Ag2ZnSiO4 (I-42m)

This crystal was modelled from Cu2ZnSiS4 (I-42m) by replacing Cu by Ag, then replacing S by O.

Method
Our DFT code relaxed the cell in r2SCAN, with our DFT code's soft PAW datasets, plane waves to 500 eV, Gaussian smearing of 0.02 eV. That geometry also served for the hybrid HSE06 (VASP). A copy was also relaxed with PBEsol (our DFT code) and the machine-learned potential MACE-MPA-0.

Computing times, on virtual CPUs of a shared AMD EPYC server
Method | k-points | One run
r2SCAN (our DFT code) | 8×8×8 | 78 s on 1 CPU
PBEsol (our DFT code) | 8×8×8 | 33 s on 1 CPU
r2SCAN+D3(BJ)-ATM (our DFT code) | 8×8×8 | 32 s on 1 CPU
MN15-L (VASP) | 8×8×8 | not given
B3PW91 (VASP) | 5×5×5 | not given
HSE06 (VASP) | 5×5×5 | not given
MACE-MPA-0 | n/a | under 1 s on 1 CPU
One run is the wall time to compute the 8-atom cell from scratch, at fixed geometry with those k-points, plus any analysis of its bands, orbitals and charges, which differs between methods.

Properties
Property | r2SCAN | HSE06 | PBEsol | MACE-MPA-0
Band gap (eV) | 0.94 | 2.10 | 0.43 | n/a
Formation energy (eV/atom) | −1.577 | n/a | −1.406 | −1.525
Volume per atom (Å³) | 12.79 | n/a | 12.65 | 13.53
Bulk modulus (GPa) | n/a | n/a | n/a | 103
Harmonic-mean electron mass (m_e) | 0.329 | n/a | 0.268 | n/a
Highest TO phonon at Γ (cm⁻¹) | 876 | n/a | 855 | 798

In r2SCAN the gap is indirect; the valence edge is mainly O p and Ag d; the conduction edge is mainly Ag s and O s.

Experiment
A sample of this composition has been made, with a cell that fits Pc (Hoerlin et al., 1995).

Stability
At 0 K, r2SCAN finds a vibration that is very soft or unstable, though r2SCAN+D3(BJ)-ATM in our DFT code finds no imaginary vibration at the zone centre.

Structure
The crystal is tetragonal (I-42m). Its primitive cell in extended XYZ format, in Å:
8
Lattice="-2.1621 2.1621 5.4732 2.1621 -2.1621 5.4732 2.1621 2.1621 -5.4732" pbc="T T T"
Si 0 0 5.473
O 0.946 -0.946 4.525
O 1.216 1.216 0.948
O -0.946 0.946 4.525
O 0.946 0.946 6.421
Ag 2.162 0 2.737
Ag 0 2.162 2.737
Zn 0 0 0

Zn has 4 O at 1.96 Å; Si has 4 O at 1.64 Å; Ag has 4 O at 2.36 Å.